Computed properties of YMoN3 (Ama2)

The starting structure is a calculated one from the Alexandria database (agm002164010).

The geometry is from r2SCAN (VASP, 520 eV cutoff) under symmetry constraints. Single-point runs followed with G0W0@r2SCAN (VASP). Values from PBEsol (VASP) follow a separate relaxation.

Computing times, on virtual CPUs of a shared Intel Xeon server
Method | k-points | One run
r2SCAN (VASP) | 7×5×5 | 4.4 min on 2 CPUs
PBEsol (VASP) | 7×5×5 | 4.2 min on 1 CPU
rSCAN (VASP) | 7×5×5 | 4.6 min on 2 CPUs
DD-r2SCANH (VASP) | 4×3×3 | 8.7 min on 16 CPUs
HSE06 (VASP) | 4×3×3 | 13 min on 16 CPUs
G0W0@r2SCAN (VASP) | 4×3×3 | 17 min on 16 CPUs
evGW0@r2SCAN (VASP) | 3×2×2 | 15 min on 16 CPUs
One run is the wall time to compute the 10-atom cell from scratch, at fixed geometry with those k-points, plus any analysis of its bands, orbitals and charges, which differs between methods. One run of DD-r2SCANH (VASP) leaves out the run for its permittivity. Semilocal runs correct the energies, forces and stresses of HSE06 (VASP) for a coarse k-mesh, and a single run's time leaves them out.

The G0W0@r2SCAN k-mesh misses a band edge, which was reached by a step of 0.10 eV along the r2SCAN bands. Optical values are for the mean permittivity over polarisations, from direct transitions, broadened by 0.1 eV or more, and lack excitons, local fields and phonons. They have a k-mesh of their own (10×8×8), which can leave them a few per cent off. For G0W0@r2SCAN they come from the transitions of r2SCAN, all moved by the difference between the direct gaps, which can jump by a few tenths of an eV where that gap changes its k-point or its bands. The onset of absorption is not the band gap. In tests on known crystals, it was typically 23% too low in PBEsol and 8% too low in r2SCAN.

data_YMoN3
_symmetry_space_group_name_H-M 'Ama2'
_symmetry_Int_Tables_number 40
_cell_length_a 3.742
_cell_length_b 14.47
_cell_length_c 5.405
_cell_angle_alpha 90
_cell_angle_beta 90
_cell_angle_gamma 90
loop_
_atom_site_label
_atom_site_fract_x
_atom_site_fract_y
_atom_site_fract_z
N1 0.25 0.0551 0.6487
N2 0.25 0.3026 0.23
N3 0.75 0.1147 0.2293
Y1 0.25 0.1675 0.0002
Mo1 0.25 0.4114 0.051

At 0 K, the machine-learned potential PET-OMAD-S finds no imaginary vibration in a supercell of 20 atoms.

Band gap (eV): r2SCAN gives 1.27, G0W0@r2SCAN gives 1.97, PBEsol gives 0.96
Formation energy (eV/atom): r2SCAN gives −1.141, PBEsol gives −1.024
Volume per atom (Å³): r2SCAN gives 14.63, PBEsol gives 14.35
Onset of strong absorption (10 per μm), in eV: r2SCAN gives 2.24, G0W0@r2SCAN gives 2.93, PBEsol gives 1.95

In r2SCAN the gap is indirect; the valence edge is mainly N p; the conduction edge is mainly Mo d. The self-consistent evGW0@r2SCAN in the program VASP gives a band gap of 2.07 eV.